Relaxed structures: Rb2Si2Se5

In Rb2Si2Se5, one Se atom in 20 (site 2 of 6) was replaced by Br or Te. All runs used one cell of 36 atoms, in which the atoms and the lattice relaxed.

Rb2Si2Se5 (C2/c), relaxed in PBEsol (our DFT code):
{"group": "C2/c", "cell": {"a": 16.121, "b": 15.921, "c": 9.271, "beta": 101.68}, "sites": [["Rb", "8f", 0.1315, 0.4172, 0.6079], ["Rb", "8f", 0.1588, 0.1346, 0.8748], ["Se", "4e", 0, 0.0473, 0.25], ["Se", "4e", 0, 0.3867, 0.25], ["Se", "8f", 0.0328, 0.2177, 0.5412], ["Se", "8f", 0.1264, 0.3786, 0.9677], ["Se", "8f", 0.1678, 0.2178, 0.2555], ["Se", "8f", 0.1929, 0.0571, 0.5398], ["Si", "8f", 0.0669, 0.299, 0.1104], ["Si", "8f", 0.0979, 0.1324, 0.3942]]}

Rb2Si2Se5 (C2/c), relaxed in mBEEF (VASP):
{"group": "C2/c", "cell": {"a": 16.292, "b": 16.294, "c": 9.511, "beta": 101.43}, "sites": [["Rb", "8f", 0.1286, 0.4196, 0.6157], ["Rb", "8f", 0.1589, 0.1325, 0.8678], ["Se", "4e", 0, 0.053, 0.25], ["Se", "4e", 0, 0.3814, 0.25], ["Se", "8f", 0.0344, 0.2179, 0.5327], ["Se", "8f", 0.1224, 0.3758, 0.9726], ["Se", "8f", 0.1643, 0.2173, 0.2483], ["Se", "8f", 0.1914, 0.0612, 0.526], ["Si", "8f", 0.0647, 0.2972, 0.1111], ["Si", "8f", 0.0976, 0.1351, 0.388]]}

Rb2Si2Se5 (C2/c), relaxed in HSE06 (VASP):
{"group": "C2/c", "cell": {"a": 16.321, "b": 16.261, "c": 9.464, "beta": 100.15}, "sites": [["Rb", "8f", 0.1287, 0.4169, 0.6084], ["Rb", "8f", 0.1594, 0.1311, 0.8692], ["Se", "4e", 0, 0.0541, 0.25], ["Se", "4e", 0, 0.3837, 0.25], ["Se", "8f", 0.0313, 0.2195, 0.5339], ["Se", "8f", 0.1255, 0.378, 0.9711], ["Se", "8f", 0.164, 0.2192, 0.2473], ["Se", "8f", 0.1881, 0.0624, 0.5249], ["Si", "8f", 0.066, 0.2991, 0.1101], ["Si", "8f", 0.0957, 0.1367, 0.3874]]}

Br substituting for Se (site 2 of 6) in Rb2Si2Se5 (C2/c), 1 in 20, spin-polarized, relaxed in PBEsol (our DFT code):
36
Lattice="-2.2279 -0.0442 9.0808 7.7532 -8.2211 0.1906 7.8327 8.3024 0.128" pbc="T T T"
Se 5.903 2.218 0.426
Se 8.468 4.78 0.582
Se 2.838 -0.542 0.717
Si 5.899 -5.93 1.109
Rb 9.557 1.39 1.188
Si 8.483 -3.251 1.265
Rb 12.94 -2.042 1.34
Se 4.418 -4.609 2.318
Se 7.171 -7.255 2.483
Se 7.094 -1.893 2.516
Se 9.815 -4.508 2.646
Rb 4.87 1.12 3.476
Rb 1.334 -1.841 3.588
Si 5.696 -3.297 3.708
Si 8.403 -5.889 3.853
Se 6.279 4.461 4.222
Se 8.382 1.408 4.273
Se 11.64 -1.096 4.377
Se 4.463 -2.015 4.978
Se 6.964 -4.601 5.133
Se 1.868 1.18 5.063
Si 7.508 2.989 5.482
Si 5.099 5.958 5.584
Rb 8.529 -1.596 5.812
Rb 11.72 1.966 5.8
Br 9.125 4.208 6.543
Se 6.451 7.363 6.784
Se 3.64 4.742 6.893
Se 6.181 1.934 7.018
Rb 0.515 2.348 8.068
Rb 3.727 -1.202 8.268
Si 4.944 3.451 8.255
Si 7.633 6.25 8.486
Se 4.994 -4.577 8.901
Se 10.404 1.031 8.945
Se 7.487 -1.983 9.088

Te substituting for Se (site 2 of 6) in Rb2Si2Se5 (C2/c), 1 in 20, relaxed in PBEsol (our DFT code):
36
Lattice="-2.2694 0.0347 9.0175 8.0071 -8.0411 0.1334 8.0085 8.0464 0.1946" pbc="T T T"
Se 5.883 2.066 0.442
Se 3.041 -0.863 0.508
Se 8.454 4.589 0.599
Si 6.189 -5.9 1.029
Si 8.782 -3.203 1.172
Rb 9.934 1.383 1.213
Rb 13.166 -2.177 1.366
Se 4.731 -4.564 2.239
Se 7.482 -7.23 2.379
Se 7.391 -1.835 2.414
Se 10.121 -4.474 2.53
Rb 1.59 -2.013 3.46
Si 6.016 -3.252 3.613
Rb 5.07 1.236 3.624
Si 8.716 -5.862 3.744
Se 11.909 -0.914 4.338
Se 6.418 4.507 4.304
Se 8.802 1.773 4.421
Se 4.733 -2.023 4.888
Se 7.306 -4.542 5.027
Se 1.936 1.012 4.991
Si 5.093 5.922 5.583
Rb 8.796 -1.424 5.7
Si 7.668 3.147 5.695
Rb 12.057 2.122 5.85
Se 3.631 4.623 6.814
Se 6.383 7.292 6.9
Se 6.236 1.86 6.988
Te 9.202 4.461 7.17
Rb 0.483 2.19 7.982
Rb 3.962 -1.116 8.105
Si 4.912 3.322 8.191
Si 7.587 5.989 8.361
Se 5.244 -4.46 8.759
Se 7.737 -1.85 8.937
Se 10.767 0.926 8.883

Te substituting for Se (site 2 of 6) in Rb2Si2Se5 (C2/c), 1 in 20, relaxed in r2SCAN (our DFT code):
36
Lattice="-2.4105 0.0123 9.1444 8.0339 -8.0926 0.0369 8.0239 8.0865 0.0558" pbc="T T T"
Se 5.97 2.124 0.31
Se 8.531 4.64 0.431
Se 3.092 -0.84 0.49
Si 6.164 -5.99 0.962
Si 8.772 -3.284 1.08
Rb 9.9 1.313 1.142
Rb 13.192 -2.223 1.233
Se 4.727 -4.655 2.205
Se 7.475 -7.308 2.311
Se 7.384 -1.921 2.33
Se 10.118 -4.565 2.422
Rb 1.552 -2.076 3.453
Rb 5.028 1.166 3.463
Si 6.02 -3.328 3.555
Si 8.731 -5.945 3.669
Se 11.82 -0.907 4.229
Se 8.7 1.852 4.338
Se 6.296 4.563 4.274
Se 4.764 -2.1 4.848
Se 7.335 -4.61 4.948
Se 1.924 0.981 5.003
Si 7.566 3.198 5.633
Si 4.979 5.98 5.559
Rb 8.691 -1.356 5.726
Rb 12.008 2.153 5.763
Se 3.538 4.675 6.814
Se 6.146 1.91 6.936
Se 6.281 7.335 6.887
Te 9.112 4.524 7.091
Rb 0.365 2.197 8.019
Rb 3.874 -1.104 8.058
Si 4.828 3.359 8.165
Si 7.513 6.038 8.334
Se 5.075 -4.57 8.822
Se 10.607 0.86 8.815
Se 7.572 -1.973 8.949

Te substituting for Se (site 2 of 6) in Rb2Si2Se5 (C2/c), 1 in 20, relaxed in mBEEF (VASP):
36
Lattice="-2.1942 0.0262 9.2668 8.1544 -8.2298 0.2493 8.1289 8.2072 0.2889" pbc="T T T"
Se 3.061 -0.966 0.399
Se 5.994 2.15 0.486
Se 8.585 4.668 0.637
Si 6.354 -6.017 1.235
Si 8.909 -3.294 1.308
Rb 10.083 1.421 1.385
Rb 13.323 -2.264 1.67
Se 4.917 -4.722 2.49
Se 7.688 -7.31 2.561
Se 10.272 -4.556 2.63
Se 7.524 -1.968 2.579
Rb 1.679 -2.004 3.512
Rb 5.29 1.192 3.748
Si 6.194 -3.374 3.817
Si 8.924 -5.934 3.894
Se 6.548 4.578 4.591
Se 8.934 1.826 4.696
Se 12.226 -1.013 4.798
Se 2.029 1.138 4.982
Se 4.913 -2.142 5.072
Se 7.524 -4.642 5.199
Si 7.805 3.211 5.948
Si 5.258 5.991 5.891
Rb 8.982 -1.468 6.01
Rb 12.298 2.115 6.286
Se 3.821 4.725 7.162
Se 6.566 7.338 7.196
Se 6.4 1.957 7.278
Te 9.356 4.552 7.368
Rb 0.608 2.175 8.137
Rb 4.187 -1.162 8.383
Si 5.096 3.402 8.505
Si 7.779 6.041 8.635
Se 5.445 -4.588 9.19
Se 7.907 -1.93 9.331
Se 11.123 0.939 9.477

Te substituting for Se (site 2 of 6) in Rb2Si2Se5 (C2/c), 1 in 20, relaxed in HSE06 (VASP):
36
Lattice="-2.0628 0.033 9.2499 8.141 -8.2352 0.3562 8.1203 8.2169 0.4091" pbc="T T T"
Se 3.003 -0.998 0.414
Se 5.938 2.102 0.595
Se 8.528 4.635 0.765
Si 6.375 -5.964 1.329
Si 8.936 -3.251 1.425
Rb 10.083 1.462 1.465
Rb 13.333 -2.208 1.827
Se 4.93 -4.667 2.577
Se 7.698 -7.27 2.658
Se 7.547 -1.919 2.692
Se 10.291 -4.515 2.757
Rb 1.731 -1.972 3.56
Si 6.204 -3.327 3.92
Rb 5.339 1.247 3.91
Si 8.927 -5.896 4.006
Se 6.659 4.542 4.687
Se 9.043 1.786 4.815
Se 12.311 -1.059 4.987
Se 2.035 1.17 4.996
Se 4.914 -2.087 5.166
Se 7.52 -4.606 5.313
Si 5.355 5.949 5.985
Rb 9.051 -1.506 6.077
Si 7.911 3.18 6.062
Rb 12.375 2.067 6.442
Se 3.908 4.682 7.248
Se 6.656 7.306 7.292
Se 6.499 1.922 7.388
Te 9.457 4.521 7.491
Rb 0.728 2.155 8.179
Rb 4.284 -1.201 8.526
Si 5.183 3.366 8.605
Si 7.861 6.011 8.743
Se 5.61 -4.531 9.27
Se 8.081 -1.876 9.441
Se 11.268 1.012 9.661
